Relaxed structures: ZrSnPtS6

Shear strain was applied to ZrSnPtS6 between [1-100] and [0001]. The strain is the decrease of the right angle between them, in hundredths of a radian. Only the atoms relaxed in the strained cells.

ZrSnPtS6 (P3m1), relaxed in optPBE-vdW (VASP):
{"group": "P3m1", "cell": {"a": 3.666, "c": 17.378}, "sites": [["Pt", "1a", 0, 0, 0.3341], ["S", "1b", "1/3", "2/3", 0.0939], ["S", "1b", "1/3", "2/3", 0.4036], ["S", "1b", "1/3", "2/3", 0.7433], ["S", "1c", "2/3", "1/3", 0.2647], ["S", "1c", "2/3", "1/3", 0.5739], ["S", "1c", "2/3", "1/3", 0.9206], ["Sn", "1a", 0, 0, 0.0072], ["Zr", "1a", 0, 0, 0.6586]]}

ZrSnPtS6 (P3m1), +0.75% shear strain between [1-100] and [0001], relaxed in r2SCAN+D3(BJ) (our DFT code):
{"group": "Cm", "cell": {"a": 6.269, "b": 3.62, "c": 16.951, "beta": 90.43}, "sites": [["Pt", "2a", 0.4996, 0.5, 0.3341], ["S", "2a", 0.1674, 0.5, 0.0948], ["S", "2a", 0.1676, 0.5, 0.4042], ["S", "2a", 0.1694, 0.5, 0.7446], ["S", "2a", 0.3311, 0, 0.9207], ["S", "2a", 0.3316, 0, 0.2641], ["S", "2a", 0.3328, 0, 0.5717], ["Sn", "2a", 0.4993, 0.5, 0.0077], ["Zr", "2a", 0.0011, 0, 0.6582]]}

ZrSnPtS6 (P3m1), +0.75% shear strain between [1-100] and [0001], relaxed in rVV10 (our DFT code):
{"group": "Cm", "cell": {"a": 6.378, "b": 3.682, "c": 16.787, "beta": 90.43}, "sites": [["Pt", "2a", 0.5, 0.5, 0.333], ["S", "2a", 0.1667, 0.5, 0.0986], ["S", "2a", 0.168, 0.5, 0.4052], ["S", "2a", 0.1696, 0.5, 0.7459], ["S", "2a", 0.3307, 0, 0.9188], ["S", "2a", 0.332, 0, 0.2609], ["S", "2a", 0.333, 0, 0.5707], ["Sn", "2a", 0.4987, 0.5, 0.0087], ["Zr", "2a", 0.0013, 0, 0.6583]]}

ZrSnPtS6 (P3m1), +0.75% shear strain between [1-100] and [0001], relaxed in rev-vdW-DF2 (VASP):
{"group": "Cm", "cell": {"a": 6.291, "b": 3.632, "c": 16.716, "beta": 90.43}, "sites": [["Pt", "2a", 0.4998, 0.5, 0.3335], ["S", "2a", 0.1671, 0.5, 0.0988], ["S", "2a", 0.1678, 0.5, 0.4051], ["S", "2a", 0.1694, 0.5, 0.7457], ["S", "2a", 0.331, 0, 0.9189], ["S", "2a", 0.3318, 0, 0.2621], ["S", "2a", 0.3328, 0, 0.5695], ["Sn", "2a", 0.4991, 0.5, 0.0088], ["Zr", "2a", 0.0012, 0, 0.6576]]}

ZrSnPtS6 (P3m1), +0.75% shear strain between [1-100] and [0001], relaxed in optPBE-vdW (VASP):
{"group": "Cm", "cell": {"a": 6.349, "b": 3.666, "c": 17.377, "beta": 90.43}, "sites": [["Pt", "2a", 0.4998, 0.5, 0.3341], ["S", "2a", 0.1673, 0.5, 0.094], ["S", "2a", 0.1678, 0.5, 0.4036], ["S", "2a", 0.1694, 0.5, 0.7433], ["S", "2a", 0.331, 0, 0.9206], ["S", "2a", 0.3318, 0, 0.2647], ["S", "2a", 0.3327, 0, 0.5739], ["Sn", "2a", 0.4991, 0.5, 0.0073], ["Zr", "2a", 0.0011, 0, 0.6586]]}

ZrSnPtS6 (P3m1), +1.5% shear strain between [1-100] and [0001], relaxed in r2SCAN+D3(BJ) (our DFT code):
{"group": "Cm", "cell": {"a": 6.269, "b": 3.62, "c": 16.951, "beta": 90.86}, "sites": [["Pt", "2a", 0.4993, 0.5, 0.3341], ["S", "2a", 0.168, 0.5, 0.0948], ["S", "2a", 0.1687, 0.5, 0.4042], ["S", "2a", 0.1722, 0.5, 0.7446], ["S", "2a", 0.3288, 0, 0.9207], ["S", "2a", 0.33, 0, 0.2641], ["S", "2a", 0.3322, 0, 0.5717], ["Sn", "2a", 0.4985, 0.5, 0.0077], ["Zr", "2a", 0.0023, 0, 0.6581]]}

ZrSnPtS6 (P3m1), +1.5% shear strain between [1-100] and [0001], relaxed in rVV10 (our DFT code):
{"group": "Cm", "cell": {"a": 6.378, "b": 3.682, "c": 16.787, "beta": 90.86}, "sites": [["Pt", "2a", 0.4999, 0.5, 0.333], ["S", "2a", 0.1664, 0.5, 0.0987], ["S", "2a", 0.1693, 0.5, 0.4052], ["S", "2a", 0.173, 0.5, 0.7458], ["S", "2a", 0.3276, 0, 0.9188], ["S", "2a", 0.3306, 0, 0.2609], ["S", "2a", 0.3331, 0, 0.5706], ["Sn", "2a", 0.497, 0.5, 0.0087], ["Zr", "2a", 0.0032, 0, 0.6583]]}

ZrSnPtS6 (P3m1), +1.5% shear strain between [1-100] and [0001], relaxed in rev-vdW-DF2 (VASP):
{"group": "Cm", "cell": {"a": 6.292, "b": 3.632, "c": 16.716, "beta": 90.86}, "sites": [["Pt", "2a", 0.4994, 0.5, 0.3335], ["S", "2a", 0.1674, 0.5, 0.0988], ["S", "2a", 0.1688, 0.5, 0.4051], ["S", "2a", 0.1726, 0.5, 0.7457], ["S", "2a", 0.3285, 0, 0.9189], ["S", "2a", 0.3301, 0, 0.262], ["S", "2a", 0.3326, 0, 0.5695], ["Sn", "2a", 0.498, 0.5, 0.0088], ["Zr", "2a", 0.0027, 0, 0.6576]]}

ZrSnPtS6 (P3m1), +1.5% shear strain between [1-100] and [0001], relaxed in optPBE-vdW (VASP):
{"group": "Cm", "cell": {"a": 6.349, "b": 3.666, "c": 17.377, "beta": 90.86}, "sites": [["Pt", "2a", 0.4996, 0.5, 0.3341], ["S", "2a", 0.1678, 0.5, 0.094], ["S", "2a", 0.169, 0.5, 0.4036], ["S", "2a", 0.1722, 0.5, 0.7433], ["S", "2a", 0.3285, 0, 0.9206], ["S", "2a", 0.3302, 0, 0.2647], ["S", "2a", 0.3322, 0, 0.5739], ["Sn", "2a", 0.4982, 0.5, 0.0073], ["Zr", "2a", 0.0023, 0, 0.6586]]}

ZrSnPtS6 (P3m1), +1.5% shear strain between [1-100] and [0001], relaxed in HSE06+D3(BJ) (our DFT code):
{"group": "Cm", "cell": {"a": 6.204, "b": 3.582, "c": 16.283, "beta": 90.86}, "sites": [["Pt", "2a", 0.4992, 0.5, 0.334], ["S", "2a", 0.1676, 0.5, 0.0985], ["S", "2a", 0.1685, 0.5, 0.4062], ["S", "2a", 0.1725, 0.5, 0.7474], ["S", "2a", 0.3289, 0, 0.9185], ["S", "2a", 0.3299, 0, 0.2618], ["S", "2a", 0.3325, 0, 0.5675], ["Sn", "2a", 0.4983, 0.5, 0.0085], ["Zr", "2a", 0.0026, 0, 0.6575]]}

ZrSnPtS6 (P3m1), +2.25% shear strain between [1-100] and [0001], relaxed in r2SCAN+D3(BJ) (our DFT code):
{"group": "Cm", "cell": {"a": 6.27, "b": 3.62, "c": 16.952, "beta": 91.29}, "sites": [["Pt", "2a", 0.4989, 0.5, 0.3341], ["S", "2a", 0.1687, 0.5, 0.0948], ["S", "2a", 0.1696, 0.5, 0.4042], ["S", "2a", 0.1752, 0.5, 0.7445], ["S", "2a", 0.3265, 0, 0.9207], ["S", "2a", 0.3282, 0, 0.2641], ["S", "2a", 0.3318, 0, 0.5716], ["Sn", "2a", 0.4976, 0.5, 0.0078], ["Zr", "2a", 0.0036, 0, 0.6581]]}

ZrSnPtS6 (P3m1), +2.25% shear strain between [1-100] and [0001], relaxed in rVV10 (our DFT code):
{"group": "Cm", "cell": {"a": 6.378, "b": 3.682, "c": 16.788, "beta": 91.29}, "sites": [["Pt", "2a", 0.4998, 0.5, 0.333], ["S", "2a", 0.166, 0.5, 0.0988], ["S", "2a", 0.1706, 0.5, 0.4052], ["S", "2a", 0.1765, 0.5, 0.7458], ["S", "2a", 0.3245, 0, 0.9189], ["S", "2a", 0.3291, 0, 0.2609], ["S", "2a", 0.3333, 0, 0.5705], ["Sn", "2a", 0.4952, 0.5, 0.0088], ["Zr", "2a", 0.0051, 0, 0.6582]]}

ZrSnPtS6 (P3m1), +2.25% shear strain between [1-100] and [0001], relaxed in rev-vdW-DF2 (VASP):
{"group": "Cm", "cell": {"a": 6.292, "b": 3.632, "c": 16.717, "beta": 91.29}, "sites": [["Pt", "2a", 0.4992, 0.5, 0.3335], ["S", "2a", 0.1673, 0.5, 0.0989], ["S", "2a", 0.1699, 0.5, 0.4051], ["S", "2a", 0.1761, 0.5, 0.7456], ["S", "2a", 0.3255, 0, 0.919], ["S", "2a", 0.3285, 0, 0.262], ["S", "2a", 0.3327, 0, 0.5694], ["Sn", "2a", 0.4964, 0.5, 0.0089], ["Zr", "2a", 0.0045, 0, 0.6576]]}

ZrSnPtS6 (P3m1), +2.25% shear strain between [1-100] and [0001], relaxed in optPBE-vdW (VASP):
{"group": "Cm", "cell": {"a": 6.35, "b": 3.666, "c": 17.377, "beta": 91.29}, "sites": [["Pt", "2a", 0.4992, 0.5, 0.3341], ["S", "2a", 0.1685, 0.5, 0.0941], ["S", "2a", 0.17, 0.5, 0.4036], ["S", "2a", 0.1752, 0.5, 0.7432], ["S", "2a", 0.3261, 0, 0.9207], ["S", "2a", 0.3285, 0, 0.2647], ["S", "2a", 0.3318, 0, 0.5738], ["Sn", "2a", 0.4973, 0.5, 0.0073], ["Zr", "2a", 0.0036, 0, 0.6585]]}

ZrSnPtS6 (P3m1), +2.25% shear strain between [1-100] and [0001], relaxed in HSE06+D3(BJ) (our DFT code):
{"group": "Cm", "cell": {"a": 6.204, "b": 3.582, "c": 16.283, "beta": 91.29}, "sites": [["Pt", "2a", 0.4988, 0.5, 0.3339], ["S", "2a", 0.1677, 0.5, 0.0985], ["S", "2a", 0.1695, 0.5, 0.4061], ["S", "2a", 0.1758, 0.5, 0.7475], ["S", "2a", 0.3262, 0, 0.9185], ["S", "2a", 0.3281, 0, 0.2617], ["S", "2a", 0.3326, 0, 0.5676], ["Sn", "2a", 0.497, 0.5, 0.0085], ["Zr", "2a", 0.0043, 0, 0.6576]]}
